Relaxed structures: LaAsTe

Biaxial strain was applied to LaAsTe in the (001) plane. Positive strain is tensile. The atoms and the rest of the lattice relaxed, so that the only stress is the imposed one.

LaAsTe (Pnma), relaxed in r2SCAN (VASP):
{"group": "Pnma", "cell": {"a": 7.934, "b": 4.199, "c": 10.401}, "sites": [["As", "4c", 0.0873, 0.25, 0.9615], ["La", "4c", 0.2239, 0.25, 0.6557], ["Te", "4c", 0.0915, 0.25, 0.3487]]}

LaAsTe (Pnma), relaxed in PBE (VASP):
{"group": "Pnma", "cell": {"a": 7.889, "b": 4.206, "c": 10.422}, "sites": [["As", "4c", 0.09, 0.25, 0.9613], ["La", "4c", 0.2236, 0.25, 0.6556], ["Te", "4c", 0.0937, 0.25, 0.3492]]}

LaAsTe (Pnma), +1.2% biaxial strain in the (001) plane, relaxed in r2SCAN (VASP):
{"group": "Pnma", "cell": {"a": 8.029, "b": 4.249, "c": 10.313}, "sites": [["As", "4c", 0.0855, 0.25, 0.9615], ["La", "4c", 0.2239, 0.25, 0.6561], ["Te", "4c", 0.0897, 0.25, 0.3481]]}

LaAsTe (Pnma), +1.2% biaxial strain in the (001) plane, relaxed in PBE (VASP):
{"group": "Pnma", "cell": {"a": 7.983, "b": 4.257, "c": 10.333}, "sites": [["As", "4c", 0.0882, 0.25, 0.9613], ["La", "4c", 0.2237, 0.25, 0.6559], ["Te", "4c", 0.0918, 0.25, 0.3484]]}

LaAsTe (Pnma), +2.4% biaxial strain in the (001) plane, relaxed in r2SCAN (VASP):
{"group": "Pnma", "cell": {"a": 8.125, "b": 4.299, "c": 10.23}, "sites": [["As", "4c", 0.0835, 0.25, 0.9613], ["La", "4c", 0.224, 0.25, 0.6562], ["Te", "4c", 0.0879, 0.25, 0.3472]]}

LaAsTe (Pnma), +2.4% biaxial strain in the (001) plane, relaxed in PBE (VASP):
{"group": "Pnma", "cell": {"a": 8.078, "b": 4.307, "c": 10.247}, "sites": [["As", "4c", 0.0862, 0.25, 0.9612], ["La", "4c", 0.224, 0.25, 0.6561], ["Te", "4c", 0.0898, 0.25, 0.3476]]}

LaAsTe (Pnma), +3.6% biaxial strain in the (001) plane, relaxed in r2SCAN (VASP):
{"group": "Pnma", "cell": {"a": 8.22, "b": 4.35, "c": 10.147}, "sites": [["As", "4c", 0.0814, 0.25, 0.961], ["La", "4c", 0.2248, 0.25, 0.6564], ["Te", "4c", 0.0857, 0.25, 0.3464]]}

LaAsTe (Pnma), +3.6% biaxial strain in the (001) plane, relaxed in PBE (VASP):
{"group": "Pnma", "cell": {"a": 8.173, "b": 4.358, "c": 10.162}, "sites": [["As", "4c", 0.0841, 0.25, 0.961], ["La", "4c", 0.2244, 0.25, 0.6562], ["Te", "4c", 0.0877, 0.25, 0.3466]]}

LaAsTe (Pnma), +3.6% biaxial strain in the (001) plane, other dimensions held, relaxed in r2SCAN (VASP):
{"group": "Pnma", "cell": {"a": 8.22, "b": 4.35, "c": 10.402}, "sites": [["As", "4c", 0.0821, 0.25, 0.9613], ["La", "4c", 0.2254, 0.25, 0.6558], ["Te", "4c", 0.0872, 0.25, 0.3466]]}

LaAsTe (Pnma), +3.6% biaxial strain in the (001) plane, other dimensions held, relaxed in PBE (VASP):
{"group": "Pnma", "cell": {"a": 8.173, "b": 4.358, "c": 10.422}, "sites": [["As", "4c", 0.0848, 0.25, 0.9613], ["La", "4c", 0.225, 0.25, 0.6557], ["Te", "4c", 0.0895, 0.25, 0.347]]}
